Relaxed structures: CuBiMo2O8

One point defect at a time was put into CuBiMo2O8: O vacancy (site 3 of 8); Bi-on-Mo antisite (5-fold site); Bi interstitial. The perfect cell has 36 atoms. Its lattice was held, and the atoms relaxed.

CuBiMo2O8 (P1), relaxed in r2SCAN:
36
Lattice="2.5843 -3.2028 -5.6536 -4.7331 2.3812 -5.638 7.6369 5.5971 -0.0361" pbc="T T T"
O -0.28 0.571 -10.889
Mo 0.323 1.366 -9.425
O 4.492 5.683 -9.406
Cu 2.761 3.536 -8.655
O -1.186 2.011 -8.613
O 3.799 2.015 -8.63
O -0.721 -0.431 -8.352
O 6.217 1.475 -7.558
Mo -2.226 0.197 -7.514
Mo 2.759 0.201 -7.531
O 1.232 1.471 -7.541
O 2.02 -1.264 -6.901
O -0.312 4.324 -6.903
O 4.673 4.328 -6.92
O -1.589 1.025 -6.069
O 3.396 1.029 -6.086
Bi 0.249 2.389 -5.662
Bi 5.234 2.393 -5.679
O 2.12 3.778 -5.253
O 7.105 3.782 -5.27
O 5.857 0.463 -4.364
O 3.524 6.051 -4.366
O 0.872 0.459 -4.347
O 4.24 3.297 -3.751
Mo 2.724 4.573 -3.788
Mo 7.709 4.578 -3.806
O -0.745 3.293 -3.733
Cu 2.509 1.151 -3
O 6.199 5.222 -2.994
Cu 5.161 6.743 -3.019
O 1.68 2.776 -2.715
O 6.665 2.78 -2.733
O 0.981 -0.915 -1.885
Mo 5.159 3.408 -1.895
O 5.797 4.236 -0.449
Bi -0.003 0.003 -0.007

CuBiMo2O8 (P1), relaxed in PBEsol:
36
Lattice="2.5589 -3.1853 -5.6755 -4.7373 2.3586 -5.6776 7.6098 5.5504 -0.0053" pbc="T T T"
O -0.3 0.55 -10.929
Mo 0.286 1.329 -9.447
O 4.455 5.626 -9.418
Cu 2.671 3.476 -8.757
O -1.236 1.985 -8.651
O 3.733 1.987 -8.652
O -0.721 -0.428 -8.4
Mo -2.237 0.205 -7.562
Mo 2.732 0.207 -7.563
O 1.19 1.442 -7.565
O 6.159 1.444 -7.566
O 2.021 -1.27 -6.924
O -0.307 4.276 -6.927
O 4.662 4.279 -6.928
O -1.603 1.03 -6.109
O 3.365 1.032 -6.11
Bi 2.561 -3.177 -5.673
Bi 0.233 2.369 -5.676
Bi 5.202 2.371 -5.677
O 2.109 3.737 -5.254
O 7.078 3.739 -5.256
O 0.858 0.461 -4.339
O 5.827 0.463 -4.34
O 3.499 6.009 -4.343
Mo 2.696 4.517 -3.773
Mo 7.664 4.519 -3.774
O -0.745 3.263 -3.738
O 4.224 3.265 -3.739
Cu 2.439 1.116 -3.078
Cu 5.08 6.664 -3.083
O 6.143 5.174 -2.978
O 1.689 2.759 -2.725
O 6.657 2.761 -2.726
O 0.959 -0.919 -1.886
Mo 5.141 3.395 -1.889
O 5.775 4.22 -0.436

A neutral Bi-on-Mo antisite (5-fold site) in CuBiMo2O8 (P1), 36-atom cell, spin-polarized, relaxed in r2SCAN:
36
Lattice="2.5843 -3.2028 -5.6536 -4.7331 2.3812 -5.638 7.6369 5.5971 -0.0361" pbc="T T T"
O 0.016 0.926 -11.046
O 1.475 2.834 -9.629
Mo 0.49 1.377 -9.381
O -0.596 -0.479 -8.903
O -1.006 2.054 -8.607
O 3.748 1.834 -8.502
Cu 2.884 3.524 -8.414
Bi -2.213 0.124 -7.446
Mo 2.766 0.155 -7.388
O 1.206 1.256 -7.434
O 4.196 3.945 -7.06
O 2.075 -1.329 -6.824
O 3.399 0.978 -5.942
Bi 5.118 2.433 -5.814
Bi -0.029 2.363 -5.629
Bi -4.129 2.407 -5.521
O 6.889 4.071 -5.462
O -2.126 1.344 -5.281
O 1.837 3.6 -5.228
O 0.701 0.552 -4.491
O 3.191 5.88 -4.475
O 4.176 3.277 -3.956
Mo 7.685 4.581 -3.977
O 9.07 3.397 -3.854
Mo 2.617 4.376 -3.845
O -0.618 3.253 -3.701
Cu -2.262 1.155 -3.349
O 6.188 5.167 -2.984
O 6.771 2.872 -2.828
O 1.738 2.694 -2.573
Cu 2.628 1.073 -2.434
O 1.236 -0.328 -2.006
O 3.713 4.697 -2.034
Mo 5.196 3.505 -1.949
O 4.352 1.964 -1.596
O 5.794 4.073 -0.453

A neutral Bi-on-Mo antisite (5-fold site) in CuBiMo2O8 (P1), 36-atom cell, spin-polarized, relaxed in PBEsol:
36
Lattice="2.5589 -3.1853 -5.6755 -4.7373 2.3586 -5.6776 7.6098 5.5504 -0.0053" pbc="T T T"
O 0.023 0.945 -11.101
O 1.469 2.832 -9.632
Mo 0.433 1.369 -9.435
O -0.596 -0.469 -8.973
O -1.08 2.06 -8.676
O 3.691 1.81 -8.426
Cu 2.845 3.489 -8.435
O 6.251 1.434 -7.55
Bi -2.237 0.133 -7.526
Mo 2.68 0.152 -7.406
O 1.107 1.215 -7.445
O 4.119 3.945 -7.082
O -0.09 4.368 -7.029
O 2.058 -1.385 -6.851
O 3.292 0.948 -5.929
Bi 5.025 2.403 -5.8
Bi -0.039 2.387 -5.669
Bi -4.256 2.365 -5.61
O 6.822 3.98 -5.526
O -2.099 1.31 -5.446
O 1.897 3.587 -5.154
O 0.704 0.509 -4.503
O 3.204 5.865 -4.29
Mo 7.634 4.472 -4.029
O 9.049 3.307 -3.941
O 4.181 3.224 -3.807
O -0.636 3.241 -3.695
Mo 2.627 4.309 -3.729
Cu -2.307 1.132 -3.524
O 6.106 5.115 -3.089
Cu 2.312 0.954 -2.751
O 6.794 2.87 -2.849
O 1.695 2.674 -2.564
O 1.076 -0.502 -2.058
Mo 5.269 3.558 -1.878
O 6.035 4.263 -0.483

A neutral Bi-on-Mo antisite (5-fold site) in CuBiMo2O8 (P1), 36-atom cell, spin-polarized, relaxed in HSE06:
36
Lattice="2.5856 -3.192 -5.6782 -4.7461 2.3752 -5.6686 7.7247 5.6759 -0.0532" pbc="T T T"
O 0.053 0.943 -11.027
O 1.466 2.84 -9.651
Mo 0.519 1.401 -9.372
O -0.597 -0.463 -8.898
O 3.8 1.893 -8.614
O -0.976 2.049 -8.608
Cu 2.931 3.589 -8.47
Bi -2.232 0.133 -7.494
Mo 2.835 0.201 -7.452
O 1.263 1.281 -7.476
O 4.282 4.003 -7.133
O 2.169 -1.24 -6.822
O 3.488 1.058 -6.047
Bi 5.157 2.51 -5.886
Bi -0.011 2.357 -5.601
Bi -4.049 2.431 -5.539
O 6.993 4.143 -5.464
O -2.116 1.371 -5.269
O 1.856 3.599 -5.234
O 3.211 5.896 -4.622
O 0.659 0.546 -4.477
O 4.22 3.339 -4.046
Mo 7.738 4.655 -3.991
Mo 2.655 4.442 -3.917
O 9.127 3.508 -3.826
O -0.592 3.254 -3.701
Cu -2.264 1.164 -3.348
O 6.267 5.243 -3
O 6.802 2.934 -2.875
O 1.768 2.724 -2.609
Cu 2.664 1.099 -2.447
O 3.741 4.74 -2.139
O 1.281 -0.279 -1.96
Mo 5.208 3.539 -2.028
O 4.383 2.018 -1.663
O 5.757 4.092 -0.533

A neutral Bi interstitial in CuBiMo2O8 (P1), 36-atom cell, spin-polarized, relaxed in r2SCAN:
37
Lattice="2.5843 -3.2028 -5.6536 -4.7331 2.3812 -5.638 7.6369 5.5971 -0.0361" pbc="T T T"
Bi -1.948 -0.654 -11.208
Mo 0.366 1.429 -9.488
O 1.858 0.296 -9.385
O 4.447 5.704 -9.403
O -1.254 2.095 -8.696
O -0.579 -0.172 -8.579
Cu 2.695 3.527 -8.629
O 3.752 2.033 -8.304
Mo -2.225 0.545 -7.667
Mo 2.703 0.345 -7.458
O 1.171 1.623 -7.494
Bi 7.439 3.545 -7.522
O 6.226 1.386 -7.268
O 5.191 4.55 -6.979
O 1.952 -1.347 -6.925
O -0.098 4.353 -6.504
O -1.431 1.413 -6.065
O 3.038 0.99 -5.807
Bi 0.503 2.336 -5.537
Bi 4.808 2.366 -5.456
O 4.538 -1.479 -5.435
O 2.544 3.892 -5.16
O 6.895 3.485 -5.1
Cu 5.075 6.336 -4.826
O 0.677 0.221 -4.569
O 5.758 0.718 -4.253
Mo 7.607 4.468 -3.773
O 3.542 6.144 -3.811
Mo 2.686 4.439 -3.49
O 4.33 3.161 -3.434
O 6.075 5.249 -3.11
Cu 2.562 1.255 -2.83
O 1.629 2.805 -2.713
O 6.787 2.815 -2.476
O 0.916 -0.706 -1.937
Mo 5.249 3.386 -1.675
O 5.966 4.517 -0.457

A neutral Bi interstitial in CuBiMo2O8 (P1), 36-atom cell, spin-polarized, relaxed in PBEsol:
37
Lattice="2.5589 -3.1853 -5.6755 -4.7373 2.3586 -5.6776 7.6098 5.5504 -0.0053" pbc="T T T"
Bi -1.951 -0.723 -11.169
Mo 0.323 1.361 -9.553
O 1.854 0.226 -9.406
O 4.392 5.637 -9.389
Cu 2.529 3.444 -8.79
O -0.624 -0.184 -8.663
O -1.303 2.056 -8.742
O 3.677 2.031 -8.411
Mo -2.221 0.547 -7.687
O 1.142 1.552 -7.556
Mo 2.63 0.291 -7.516
Bi 7.395 3.494 -7.456
O 6.149 1.442 -7.296
O 5.181 4.445 -7.056
O 1.942 -1.325 -6.901
O -0.081 4.352 -6.506
O -1.394 1.308 -6.097
O 2.993 1.032 -5.877
O 4.561 -1.533 -5.484
Bi 0.561 2.332 -5.548
Bi 4.718 2.378 -5.464
O 2.525 3.813 -5.15
O 6.89 3.553 -5.13
Cu 5.134 6.204 -4.779
O 0.732 0.326 -4.379
O 5.678 0.719 -4.274
O 3.5 6.09 -3.894
Mo 7.592 4.434 -3.717
Mo 2.654 4.448 -3.481
O 4.246 3.147 -3.393
O 6.006 5.195 -3.087
Cu 2.497 1.232 -2.925
O 1.639 2.81 -2.685
O 6.748 2.783 -2.494
O 0.905 -0.764 -1.857
Mo 5.222 3.397 -1.693
O 5.917 4.564 -0.471
